Relaxed structures: YSb

In YSb, one Y atom in 16 was replaced by Ti, La or Hf. All runs used one cell of 32 atoms, in which the atoms and the lattice relaxed.

Ti substituting for Y in YSb (Fm-3m), 1 in 16, relaxed in PBEsol (VASP):
{"group": "Im-3m", "cell": {"a": 12.167}, "sites": [["Sb", "8c", 0.25, 0.25, 0.25], ["Sb", "12d", 0, 0.25, 0.5], ["Sb", "12e", 0, 0, 0.2388], ["Ti", "2a", 0, 0, 0], ["Y", "6b", 0, 0, 0.5], ["Y", "24h", 0, 0.2496, 0.2496]]}

La substituting for Y in YSb (Fm-3m), 1 in 16, relaxed in PBEsol (VASP):
{"group": "Im-3m", "cell": {"a": 12.285}, "sites": [["La", "2a", 0, 0, 0], ["Sb", "8c", 0.25, 0.25, 0.25], ["Sb", "12d", 0, 0.25, 0.5], ["Sb", "12e", 0, 0, 0.2547], ["Y", "6b", 0, 0, 0.5], ["Y", "24h", 0, 0.2505, 0.2505]]}

Hf substituting for Y in YSb (Fm-3m), 1 in 16, relaxed in PBEsol (VASP):
{"group": "Im-3m", "cell": {"a": 12.185}, "sites": [["Hf", "2a", 0, 0, 0], ["Sb", "8c", 0.25, 0.25, 0.25], ["Sb", "12d", 0, 0.25, 0.5], ["Sb", "12e", 0, 0, 0.2423], ["Y", "6b", 0, 0, 0.5], ["Y", "24h", 0, 0.25, 0.25]]}
